Relaxed structures: PbSe

In PbSe, a fraction x of the Pb atoms was replaced by Cd. Every composition used one cell of 12 atoms with 6 of these sites, and the atoms and the lattice relaxed.

PbSe (R-3m), relaxed in PBEsol (our DFT code):
{"group": "R-3m", "cell": {"a": 4.316, "c": 10.578}, "sites": [["Pb", "3b", 0, 0, 0.5], ["Se", "3a", 0, 0, 0]]}

PbSe (started in R-3m), relaxed in r2SCAN (our DFT code):
{"group": "Immm", "cell": {"a": 4.369, "b": 4.37, "c": 6.179}, "sites": [["Pb", "2b", 0, 0.5, 0.5], ["Se", "2d", 0, 0.5, 0]]}

PbSe (started in R-3m), relaxed in rev-vdW-DF2 (CP2K):
{"group": "Immm", "cell": {"a": 4.402, "b": 4.404, "c": 6.226}, "sites": [["Pb", "2b", 0, 0.5, 0.5], ["Se", "2d", 0, 0.5, 0]]}

CdPbSe2 (C2/m), relaxed in PBEsol (our DFT code):
{"group": "C2/m", "cell": {"a": 7.167, "b": 12.492, "c": 7.136, "beta": 108.34}, "sites": [["Cd", "2c", 0, 0, 0.5], ["Cd", "4g", 0, 0.1695, 0], ["Pb", "2b", 0, 0.5, 0], ["Pb", "4h", 0, 0.3366, 0.5], ["Se", "4i", 0.2135, 0, 0.2417], ["Se", "8j", 0.2391, 0.169, 0.76]]}

CdPbSe2 (C2/m), relaxed in r2SCAN (our DFT code):
{"group": "C2/m", "cell": {"a": 7.25, "b": 12.661, "c": 7.204, "beta": 108.12}, "sites": [["Cd", "2c", 0, 0, 0.5], ["Cd", "4g", 0, 0.1673, 0], ["Pb", "2b", 0, 0.5, 0], ["Pb", "4h", 0, 0.3346, 0.5], ["Se", "4i", 0.215, 0, 0.2444], ["Se", "8j", 0.2394, 0.169, 0.7608]]}

CdPbSe2 (C2/m), relaxed in rev-vdW-DF2 (CP2K):
{"group": "C2/m", "cell": {"a": 7.315, "b": 12.75, "c": 7.288, "beta": 108.49}, "sites": [["Cd", "2c", 0, 0, 0.5], ["Cd", "4g", 0, 0.1693, 0], ["Pb", "2b", 0, 0.5, 0], ["Pb", "4h", 0, 0.336, 0.5], ["Se", "4i", 0.214, 0, 0.2422], ["Se", "8j", 0.2398, 0.169, 0.7601]]}

Cd5PbSe6 (C2/m), relaxed in PBEsol (our DFT code):
{"group": "C2/m", "cell": {"a": 6.977, "b": 12.093, "c": 6.988, "beta": 109.25}, "sites": [["Cd", "2c", 0, 0, 0.5], ["Cd", "4g", 0, 0.1688, 0], ["Cd", "4h", 0, 0.3369, 0.5], ["Pb", "2b", 0, 0.5, 0], ["Se", "4i", 0.2407, 0, 0.2616], ["Se", "8j", 0.2373, 0.1743, 0.7445]]}

CdSe (C2/m), relaxed in PBEsol (our DFT code):
{"group": "C2/m", "cell": {"a": 6.905, "b": 3.958, "c": 3.987, "beta": 125.18}, "sites": [["Cd", "2a", 0, 0, 0], ["Se", "2d", 0, 0.5, 0.5]]}

CdSe (started in C2/m), relaxed in r2SCAN (our DFT code):
{"group": "I4/mmm", "cell": {"a": 4.021, "c": 5.685}, "sites": [["Cd", "2b", 0, 0, 0.5], ["Se", "2a", 0, 0, 0]]}
